Relaxed structures: GeTe2

The amount of In in GeTe2 was varied, by putting it in place of one Ge atom in cells of 48, 30 and 12 atoms. In each cell the atoms and the lattice relaxed.

GeTe2 (I-42d), relaxed in PBEsol (our DFT code):
{"group": "I-42d", "cell": {"a": 5.842, "c": 11.197}, "sites": [["Ge", "4a", 0, 0, 0], ["Te", "8d", 0.2176, 0.25, 0.625]]}

GeTe2 (I-42d), relaxed in optB88-vdW (VASP):
{"group": "I-42d", "cell": {"a": 5.992, "c": 11.349}, "sites": [["Ge", "4a", 0, 0, 0], ["Te", "8d", 0.2209, 0.25, 0.625]]}

GeTe2 (I-42d), relaxed in SCAN+rVV10 (VASP):
{"group": "I-42d", "cell": {"a": 6.096, "c": 10.892}, "sites": [["Ge", "4a", 0, 0, 0], ["Te", "8d", 0.2364, 0.25, 0.625]]}

In substituting for Ge in GeTe2 (I-42d), 6.25% In, relaxed in PBEsol (our DFT code):
{"group": "I-4", "cell": {"a": 11.551, "c": 22.674}, "sites": [["Ge", "2b", 0, 0, 0.5], ["Ge", "4f", 0, 0.5, 0.5003], ["Ge", "8g", 0.0038, 0.2458, 0.6251], ["Ge", "8g", 0.0084, 0.2472, 0.1257], ["Ge", "8g", 0.249, 0.2502, 0.2539], ["In", "2a", 0, 0, 0], ["Te", "8g", 0.1018, 0.1274, 0.3159], ["Te", "8g", 0.1053, 0.1283, 0.8168], ["Te", "8g", 0.1068, 0.6217, 0.3082], ["Te", "8g", 0.1095, 0.6149, 0.8059], ["Te", "8g", 0.1276, 0.8527, 0.4411], ["Te", "8g", 0.128, 0.3598, 0.9368], ["Te", "8g", 0.1281, 0.8422, 0.9334], ["Te", "8g", 0.1319, 0.3629, 0.438]]}

In substituting for Ge in GeTe2 (I-42d), 10% In, relaxed in PBEsol (our DFT code):
{"group": "I-4", "cell": {"a": 12.89, "c": 11.353}, "sites": [["Ge", "2c", 0, 0.5, 0.25], ["Ge", "8g", 0.0972, 0.7983, 0.7439], ["Ge", "8g", 0.1013, 0.3028, 0.5006], ["In", "2a", 0, 0, 0], ["Te", "8g", 0.034, 0.1479, 0.3737], ["Te", "8g", 0.044, 0.6681, 0.1308], ["Te", "8g", 0.0672, 0.6357, 0.6094], ["Te", "8g", 0.0722, 0.1648, 0.86], ["Te", "8g", 0.2312, 0.2555, 0.1148]]}

In substituting for Ge in GeTe2 (I-42d), 25% In, relaxed in PBEsol (our DFT code):
12
Lattice="-2.8376 -2.8192 -5.7806 2.8376 2.8192 -5.7806 5.8673 -5.8339 0" pbc="T T T"
Te 4.023 -4.403 -10.349
Te 1.596 -1.34 -9.954
Ge 0.048 -2.868 -8.481
Te 4.209 -1.148 -7.396
Te 1.562 1.05 -7.396
Te 4.505 -7.035 -7.035
Te 1.459 -4.535 -7.035
Ge 8.604 -3.098 -5.777
Ge 3.034 -2.834 -5.777
Te 4.778 -4.347 -4.569
Te 1.337 -1.577 -4.173
In 2.982 -5.785 -2.983

In substituting for Ge in GeTe2 (I-42d), 25% In, relaxed in optB88-vdW (VASP):
12
Lattice="-2.9199 -2.9086 -5.8615 2.9199 2.9086 -5.8615 5.976 -5.957 0" pbc="T T T"
Te 4.131 -4.504 -10.454
Te 1.63 -1.386 -10.113
Ge 0.034 -2.944 -8.646
Te 4.321 -1.175 -7.457
Te 1.587 1.105 -7.457
Te 4.534 -7.231 -7.185
Te 1.511 -4.613 -7.185
Ge 8.799 -3.134 -5.857
Ge 3.085 -2.893 -5.857
Te 4.833 -4.431 -4.592
Te 1.358 -1.592 -4.252
In 3.022 -5.922 -3.004

In substituting for Ge in GeTe2 (I-42d), 25% In, relaxed in HSE06 (our DFT code):
12
Lattice="-3.022 -3.0158 -5.6298 3.022 3.0158 -5.6298 6.0536 -6.0443 0" pbc="T T T"
Te 4.331 -4.664 -9.983
Te 1.585 -1.47 -9.74
Ge 0.002 -3.019 -8.365
Te 4.397 -1.256 -7.1
Te 1.652 1.25 -7.1
Te 4.51 -7.507 -6.963
Te 1.548 -4.575 -6.963
Ge 3.078 -2.921 -5.632
Ge 2.971 2.914 -5.632
Te 4.749 -4.402 -4.353
Te 1.442 -1.552 -4.111
In 3.029 -6.041 -2.874
